B5P2AsSb2 (P1)

B5P2AsSb2 was modelled from B5P2AsSb2 (C2; itself made from BP by substitution) by rearranging the As and Sb atoms into a pattern of space group P1.

Structure relaxed by HSE06 in our DFT code. Relaxed separately: r2SCAN (our DFT code).

Computing times, on virtual CPUs of a shared AMD EPYC server
Method | k-points | One run
HSE06 (our DFT code) | 4×4×3 | 2.5 min on 2 CPUs
HSE06 (VASP) | 3×3×2 | not given
r2SCAN (our DFT code) | 4×4×3 | 2.5 min on 1 CPU
LAK (VASP) | 4×4×3 | not given
TASK (GPAW) | 4×4×3 | not given
DD-RSH-CAM (VASP) | 2×2×2 | not given
One run is the wall time to compute the 20-atom cell from scratch, at fixed geometry with those k-points, plus any analysis of its bands, orbitals and charges, which differs between methods. One run of DD-RSH-CAM (VASP) leaves out the run for its permittivity. Semilocal runs correct the energies, forces and stresses of HSE06 (VASP) for a coarse k-mesh, and a single run's time leaves them out.

Spin-orbit coupling is left out of the properties listed below, though the crystal holds Sb. The formation energy's elemental references include orthorhombic P.

The crystal is triclinic (P1). Its primitive cell in extended XYZ format, in Å:
20
Lattice="5.4311 -2.4253 0.007 0.0069 2.425 5.4054 -5.4304 -7.2743 -0.0073" pbc="T T T"
B 3.314 -3.194 4.307
B -2.034 -5.729 4.2
B 0.093 -3.596 5.365
B -0.003 -1.229 0.02
B -3.371 -5.768 1.217
B 1.993 -3.332 1.019
B -0.993 -8.189 2.276
B -0.887 -3.375 2.288
B 1.008 -0.969 3.189
B 0.913 -5.829 3.144
P 0.515 -7.045 1.646
P 0.536 -2.201 1.642
P -0.515 0.246 3.777
P -0.486 -4.617 3.752
As -2.709 -7.023 2.729
As 1.584 -2.167 4.829
Sb 2.704 -4.587 2.693
Sb -1.574 -4.6 0.561
Sb 3.825 -2.189 0.535
Sb -3.836 -4.628 4.862

Property | Method and value
Band gap (eV) | HSE06 gives 1.58, r2SCAN gives 1.13
Formation energy (eV/atom) | HSE06 gives −0.030, r2SCAN gives −0.020
Volume per atom (Å³) | HSE06 gives 14.24, r2SCAN gives 14.39

In HSE06 the gap is indirect; the valence edge is mainly B p and Sb p.

At 0 K, PBEsol in our DFT code finds no imaginary vibration at the zone centre. In HSE06 another ordering, of space group C2, lies 7 meV/atom lower.